Relaxed structures: W5GeSi2

Biaxial strain was applied to W5GeSi2 in the (100) plane. Positive strain is tensile. Indices refer to the conventional cell of the ordered crystal (Ima2). On the tetragonal axes of the simpler crystal in which Si and Ge aren't told apart, (100) is of the type {001}. The atoms and the rest of the lattice relaxed, so that the only stress is the imposed one.

W5GeSi2 (Ima2), -1.2% biaxial strain in the (100) plane, relaxed in PBEsol (VASP):
{"group": "Ima2", "cell": {"a": 5.005, "b": 9.543, "c": 9.555}, "sites": [["Ge", "4b", 0.25, 0.6686, 0.0803], ["Si", "4a", 0, 0, 0.2503], ["Si", "4b", 0.25, 0.1691, 0.9184], ["W", "4a", 0, 0, 0.7532], ["W", "4b", 0.25, 0.0762, 0.4722], ["W", "4b", 0.25, 0.2228, 0.1766], ["W", "4b", 0.25, 0.5708, 0.5258], ["W", "4b", 0.25, 0.7242, 0.8233]]}

W5GeSi2 (Ima2), +1.2% biaxial strain in the (100) plane, relaxed in PBEsol (VASP):
{"group": "Ima2", "cell": {"a": 4.902, "b": 9.775, "c": 9.787}, "sites": [["Ge", "4b", 0.25, 0.668, 0.081], ["Si", "4a", 0, 0, 0.2503], ["Si", "4b", 0.25, 0.1685, 0.9178], ["W", "4a", 0, 0, 0.7536], ["W", "4b", 0.25, 0.0785, 0.4728], ["W", "4b", 0.25, 0.2234, 0.1741], ["W", "4b", 0.25, 0.573, 0.525], ["W", "4b", 0.25, 0.725, 0.8254]]}

W5GeSi2 (Ima2), +2.4% biaxial strain in the (100) plane, relaxed in PBEsol (VASP):
{"group": "Ima2", "cell": {"a": 4.859, "b": 9.891, "c": 9.903}, "sites": [["Ge", "4b", 0.25, 0.6678, 0.0812], ["Si", "4a", 0, 0, 0.2503], ["Si", "4b", 0.25, 0.1683, 0.9176], ["W", "4a", 0, 0, 0.7539], ["W", "4b", 0.25, 0.0795, 0.4732], ["W", "4b", 0.25, 0.2238, 0.1732], ["W", "4b", 0.25, 0.5737, 0.5244], ["W", "4b", 0.25, 0.7256, 0.8262]]}

W5GeSi2 (Ima2), +2.4% biaxial strain in the (100) plane, other dimensions held, relaxed in PBEsol (VASP):
{"group": "Ima2", "cell": {"a": 4.948, "b": 9.891, "c": 9.903}, "sites": [["Ge", "4b", 0.25, 0.6679, 0.0809], ["Si", "4a", 0, 0, 0.2504], ["Si", "4b", 0.25, 0.1684, 0.9177], ["W", "4a", 0, 0, 0.7538], ["W", "4b", 0.25, 0.0788, 0.4732], ["W", "4b", 0.25, 0.224, 0.1742], ["W", "4b", 0.25, 0.5727, 0.5244], ["W", "4b", 0.25, 0.7258, 0.8254]]}
